BaSrHfTiO6 (I-4)

This crystal was built from BaSrHf2O6 (I-42m; itself made from SrHfO3 by substitution) by replacing 50% of the Hf by Ti in an ordered pattern.

How was it computed?
The geometry is from PBE (VASP, 520 eV cutoff) under symmetry constraints. Single-point runs followed with local-orbital LDA+U (SIESTA; U = 2.5 eV on Ti 3d). Values from the machine-learned potential SevenNet-0 follow a separate relaxation.

Computing times, on virtual CPUs of a shared server
Method | k-points | One run
PBE (VASP) | 6×6×6 | not given
LDA+U (SIESTA) | 6×6×6 | 2.8 min on 4 CPUs
SCAN (VASP) | 6×6×6 | not given
SevenNet-0 | n/a | under 1 s on 1 CPU
One run is the wall time to compute the 10-atom cell from scratch, at fixed geometry with those k-points, plus any analysis of its bands, orbitals and charges, which differs between methods.

Where are the atoms?
The crystal is tetragonal (I-4). Its primitive cell in JSON:
{"lattice_angstrom": [[-2.8803, 2.8803, 4.0818], [2.8803, -2.8803, 4.0818], [2.8803, 2.8803, -4.0818]], "species": ["O", "O", "O", "O", "O", "O", "Sr", "Ba", "Ti", "Hf"], "fractional": [[0.4756, 0.4874, 0.4718], [0.9961, 0.5244, 0.0117], [0.5126, 0.9844, 0.9883], [0.0156, 0.0039, 0.5282], [0.4942, 0.9942, 0.5], [0.0058, 0.5058, 0.5], [0.0, 0.0, 0.0], [0.5, 0.5, 0.0], [0.25, 0.75, 0.5], [0.75, 0.25, 0.5]]}

What does the calculation predict?
Method | Band gap (eV) | Formation energy (eV/atom) | Volume per atom (Å³) | Harmonic-mean electron mass (m_e)
PBE | 2.44 | −3.242 | 13.55 | n/a
LDA+U | 2.57 | n/a | n/a | 0.640
SevenNet-0 | n/a | −3.275 | 13.56 | n/a

In PBE the gap is direct; the valence edge is mainly O p; the conduction edge is mainly Ti d.

What is known of its stability?
At 0 K, PBE finds no imaginary vibration at the zone centre, though SevenNet-0 finds a vibration that is very soft or unstable.